Relaxed structures: CaLaRh4In2

Films of CaLaRh4In2 with (11-20) faces were cut to different thicknesses. Each has the bulk's composition, and bare surfaces. The in-plane lattice was held at the bulk's, and all atoms relaxed.

CaLaRh4In2 (P-6m2), relaxed in PBEsol:
{"group": "P-6m2", "cell": {"a": 4.529, "c": 8.859}, "sites": [["Ca", "1a", 0, 0, 0], ["In", "2i", "2/3", "1/3", 0.2391], ["La", "1d", "1/3", "2/3", 0.5], ["Rh", "2g", 0, 0, 0.3334], ["Rh", "2h", "1/3", "2/3", 0.1795]]}

The (11-20) surface of CaLaRh4In2 (P-6m2), 4.5 Å film, relaxed in r2SCAN:
16
Lattice="9.1088 0 0 0 7.8813 0 0 0 15.2648" pbc="T T F"
Ca 0 3.671 6.195
La 4.554 1.813 6.435
In 2.13 6.536 6.391
In 6.978 6.536 6.391
Rh 1.24 1.08 6.859
Rh 7.869 1.08 6.859
Rh 3.199 4.091 6.902
Rh 5.91 4.091 6.902
Rh 3.199 0.15 8.363
Rh 5.91 0.15 8.363
Rh 1.24 5.021 8.406
Rh 7.869 5.021 8.406
La 4.554 5.754 8.83
In 2.13 2.596 8.874
In 6.978 2.596 8.874
Ca 0 7.612 9.069

The (11-20) surface of CaLaRh4In2 (P-6m2), 4.5 Å film, relaxed in PBEsol:
16
Lattice="8.8584 0 0 0 7.8451 0 0 0 15.2648" pbc="T T F"
Ca 0 3.699 6.199
In 2.085 6.521 6.358
In 6.773 6.521 6.358
La 4.429 1.764 6.458
Rh 1.256 1.141 6.847
Rh 7.603 1.141 6.847
Rh 3.076 3.99 6.838
Rh 5.783 3.99 6.838
Rh 3.076 0.067 8.427
Rh 5.783 0.067 8.427
Rh 1.256 5.064 8.418
Rh 7.603 5.064 8.418
La 4.429 5.686 8.807
In 2.085 2.598 8.906
In 6.773 2.598 8.906
Ca 0 7.622 9.066

The (11-20) surface of CaLaRh4In2 (P-6m2), 6.8 Å film, relaxed in r2SCAN:
24
Lattice="9.1088 0 0 0 7.8813 0 0 0 17.5296" pbc="T T F"
La 4.554 1.536 6.18
Ca 0 3.664 6.423
Rh 2.025 1.311 6.518
Rh 7.083 1.311 6.518
In 2.21 6.554 6.604
In 6.899 6.554 6.604
Rh 3.047 4.038 6.682
Rh 6.062 4.038 6.682
Ca 0 0.118 8.765
In 2.242 2.615 8.765
In 6.867 2.615 8.765
La 4.554 5.12 8.765
Rh 1.27 5.168 8.765
Rh 7.839 5.168 8.765
Rh 3.249 7.88 8.765
Rh 5.86 7.88 8.765
Rh 3.047 4.038 10.847
Rh 6.062 4.038 10.847
In 2.21 6.554 10.926
In 6.899 6.554 10.926
Rh 2.025 1.311 11.012
Rh 7.083 1.311 11.012
Ca 0 3.664 11.106
La 4.554 1.536 11.349

The (11-20) surface of CaLaRh4In2 (P-6m2), 6.8 Å film, relaxed in PBEsol:
24
Lattice="8.8584 0 0 0 7.8451 0 0 0 17.5296" pbc="T T F"
La 4.429 1.532 6.259
Ca 0 3.665 6.381
Rh 1.871 1.3 6.532
Rh 6.987 1.3 6.532
In 2.138 6.522 6.567
In 6.721 6.522 6.567
Rh 2.973 4.004 6.683
Rh 5.886 4.004 6.683
Ca 0 0.117 8.765
In 2.162 2.6 8.765
In 6.697 2.6 8.765
La 4.429 5.146 8.765
Rh 1.266 5.162 8.765
Rh 7.593 5.162 8.765
Rh 3.119 7.826 8.765
Rh 5.74 7.826 8.765
Rh 2.973 4.004 10.846
Rh 5.886 4.004 10.846
Rh 1.871 1.3 10.997
Rh 6.987 1.3 10.997
In 2.138 6.522 10.962
In 6.721 6.522 10.962
Ca 0 3.665 11.148
La 4.429 1.532 11.271

The (11-20) surface of CaLaRh4In2 (P-6m2), 9.1 Å film, relaxed in r2SCAN:
32
Lattice="9.1088 0 0 0 7.8813 0 0 0 19.7944" pbc="T T F"
La 4.554 1.813 6.222
Ca 0 3.568 6.413
In 2.308 6.556 6.47
In 6.801 6.556 6.47
Rh 2.044 1.306 6.655
Rh 7.064 1.306 6.655
Rh 2.949 3.999 6.777
Rh 6.16 3.999 6.777
Ca 0 0.073 8.567
La 4.554 5.14 8.744
Rh 1.289 5.204 8.657
Rh 7.82 5.204 8.657
Rh 3.218 7.864 8.727
Rh 5.89 7.864 8.727
In 2.138 2.613 8.98
In 6.971 2.613 8.98
In 2.138 6.554 10.814
In 6.971 6.554 10.814
La 4.554 1.199 11.05
Rh 1.289 1.263 11.138
Rh 7.82 1.263 11.138
Rh 3.218 3.924 11.068
Rh 5.89 3.924 11.068
Ca 0 4.014 11.227
Rh 2.949 0.058 13.017
Rh 6.16 0.058 13.017
Rh 2.044 5.246 13.14
Rh 7.064 5.246 13.14
In 2.308 2.616 13.325
In 6.801 2.616 13.325
Ca 0 7.508 13.382
La 4.554 5.754 13.572

The (11-20) surface of CaLaRh4In2 (P-6m2), 9.1 Å film, relaxed in PBEsol:
32
Lattice="8.8584 0 0 0 7.8451 0 0 0 19.7944" pbc="T T F"
La 4.429 1.791 6.286
Ca 0 3.609 6.366
In 2.291 6.524 6.463
In 6.567 6.524 6.463
Rh 1.889 1.292 6.638
Rh 6.969 1.292 6.638
Rh 2.924 3.963 6.773
Rh 5.935 3.963 6.773
Ca 0 0.046 8.581
Rh 1.302 5.185 8.658
Rh 7.556 5.185 8.658
Rh 3.081 7.831 8.74
Rh 5.778 7.831 8.74
La 4.429 5.145 8.829
In 2.046 2.598 8.942
In 6.813 2.598 8.942
In 2.046 6.52 10.853
In 6.813 6.52 10.853
La 4.429 1.222 10.965
Rh 1.302 1.262 11.136
Rh 7.556 1.262 11.136
Rh 3.081 3.909 11.055
Rh 5.778 3.909 11.055
Ca 0 3.969 11.213
Rh 2.924 0.04 13.021
Rh 5.935 0.04 13.021
Rh 1.889 5.214 13.156
Rh 6.969 5.214 13.156
In 2.291 2.602 13.332
In 6.567 2.602 13.332
Ca 0 7.531 13.428
La 4.429 5.713 13.509

The (11-20) surface of CaLaRh4In2 (P-6m2), 11.3 Å film, relaxed in r2SCAN:
40
Lattice="9.1088 0 0 0 7.8813 0 0 0 22.0592" pbc="T T F"
La 4.554 1.366 6.17
In 2.029 6.527 6.435
In 7.08 6.527 6.435
Ca 0 3.602 6.467
Rh 2.129 1.363 6.552
Rh 6.98 1.363 6.552
Rh 3.153 4.107 6.707
Rh 5.956 4.107 6.707
Ca 0 0.262 8.733
Rh 1.281 5.235 8.7
Rh 7.828 5.235 8.7
La 4.554 5.492 8.691
In 2.364 2.721 8.833
In 6.745 2.721 8.833
Rh 2.852 7.731 8.755
Rh 6.257 7.731 8.755
La 4.554 0.981 11.03
Rh 1.85 1.288 11.03
Rh 7.259 1.288 11.03
Ca 0 3.676 11.03
Rh 3.216 3.99 11.03
Rh 5.892 3.99 11.03
In 1.989 6.431 11.03
In 7.12 6.431 11.03
In 2.364 2.721 13.226
In 6.745 2.721 13.226
Ca 0 0.262 13.326
Rh 2.852 7.731 13.304
Rh 6.257 7.731 13.304
Rh 1.281 5.235 13.359
Rh 7.828 5.235 13.359
La 4.554 5.492 13.368
Rh 3.153 4.107 15.353
Rh 5.956 4.107 15.353
Rh 2.129 1.363 15.507
Rh 6.98 1.363 15.507
Ca 0 3.602 15.592
In 2.029 6.527 15.624
In 7.08 6.527 15.624
La 4.554 1.366 15.889

The (11-20) surface of CaLaRh4In2 (P-6m2), 11.3 Å film, relaxed in PBEsol:
40
Lattice="8.8584 0 0 0 7.8451 0 0 0 22.0592" pbc="T T F"
La 4.429 1.69 6.241
Ca 0 3.643 6.442
In 2.266 6.527 6.484
In 6.592 6.527 6.484
Rh 1.967 1.309 6.598
Rh 6.892 1.309 6.598
Rh 2.988 4.019 6.795
Rh 5.87 4.019 6.795
Ca 0 0.066 8.537
Rh 1.333 5.207 8.706
Rh 7.526 5.207 8.706
In 2.17 2.604 8.889
In 6.688 2.604 8.889
La 4.429 5.304 8.91
Rh 2.966 7.785 8.853
Rh 5.892 7.785 8.853
La 4.429 1.051 11.03
Rh 1.363 1.247 11.03
Rh 7.496 1.247 11.03
Ca 0 3.864 11.03
Rh 2.987 3.961 11.03
Rh 5.871 3.961 11.03
In 1.902 6.488 11.03
In 6.956 6.488 11.03
La 4.429 5.304 13.149
In 2.17 2.604 13.171
In 6.688 2.604 13.171
Rh 2.966 7.785 13.206
Rh 5.892 7.785 13.206
Rh 1.333 5.207 13.354
Rh 7.526 5.207 13.354
Ca 0 0.066 13.522
Rh 2.988 4.019 15.264
Rh 5.87 4.019 15.264
Rh 1.967 1.309 15.461
Rh 6.892 1.309 15.461
Ca 0 3.643 15.617
In 2.266 6.527 15.575
In 6.592 6.527 15.575
La 4.429 1.69 15.819
